Relaxed structures: SrSnS2

The crystal structure of SrSnS2 was changed from Amm2 to R-3m or Pmc21. The composition was held, and the atoms and the lattice relaxed within each structure's symmetry.

SrSnS2 (Amm2), relaxed in PBEsol (Quantum ESPRESSO):
{"group": "Amm2", "cell": {"a": 4.266, "b": 3.971, "c": 11.32}, "sites": [["S", "2a", 0, 0, 0.3518], ["S", "2b", 0.5, 0, 0.6221], ["Sn", "2a", 0, 0, 0.1327], ["Sr", "2b", 0.5, 0, 0.8934]]}

SrSnS2 (Amm2), relaxed in AM05 (VASP):
{"group": "Amm2", "cell": {"a": 4.276, "b": 3.991, "c": 11.394}, "sites": [["S", "2a", 0, 0, 0.3504], ["S", "2b", 0.5, 0, 0.6226], ["Sn", "2a", 0, 0, 0.1334], ["Sr", "2b", 0.5, 0, 0.8936]]}

SrSnS2 (Amm2), relaxed in r2SCAN (GPAW):
{"group": "Amm2", "cell": {"a": 4.298, "b": 4.034, "c": 11.531}, "sites": [["S", "2a", 0, 0, 0.3474], ["S", "2b", 0.5, 0, 0.624], ["Sn", "2a", 0, 0, 0.1339], ["Sr", "2b", 0.5, 0, 0.8946]]}

SrSnS2 (Amm2), relaxed in mBEEF (VASP):
{"group": "Amm2", "cell": {"a": 4.316, "b": 4.05, "c": 11.697}, "sites": [["S", "2a", 0, 0, 0.3475], ["S", "2b", 0.5, 0, 0.6243], ["Sn", "2a", 0, 0, 0.1358], ["Sr", "2b", 0.5, 0, 0.8925]]}

SrSnS2 (R-3m), relaxed in AM05 (VASP):
{"group": "R-3m", "cell": {"a": 4.179, "c": 20.545}, "sites": [["S", "6c", 0, 0, 0.2487], ["Sn", "3b", 0, 0, 0.5], ["Sr", "3a", 0, 0, 0]]}

SrSnS2 (R-3m), relaxed in mBEEF (VASP):
{"group": "R-3m", "cell": {"a": 4.243, "c": 20.647}, "sites": [["S", "6c", 0, 0, 0.2488], ["Sn", "3b", 0, 0, 0.5], ["Sr", "3a", 0, 0, 0]]}

SrSnS2 (Pmc21), relaxed in AM05 (VASP):
{"group": "Pmc2_1", "cell": {"a": 4.156, "b": 4.217, "c": 11.946}, "sites": [["S", "2a", 0, 0.0717, 0.8711], ["S", "2b", 0.5, 0.481, 0.1428], ["Sn", "2b", 0.5, 0.4966, 0.8634], ["Sr", "2a", 0, 0.0213, 0.6227]]}

SrSnS2 (Pmc21), relaxed in mBEEF (VASP):
{"group": "Pmc2_1", "cell": {"a": 4.191, "b": 4.323, "c": 12.138}, "sites": [["S", "2a", 0, 0.0806, 0.8709], ["S", "2b", 0.5, 0.4929, 0.1449], ["Sn", "2b", 0.5, 0.482, 0.8617], ["Sr", "2a", 0, 0.0109, 0.6225]]}
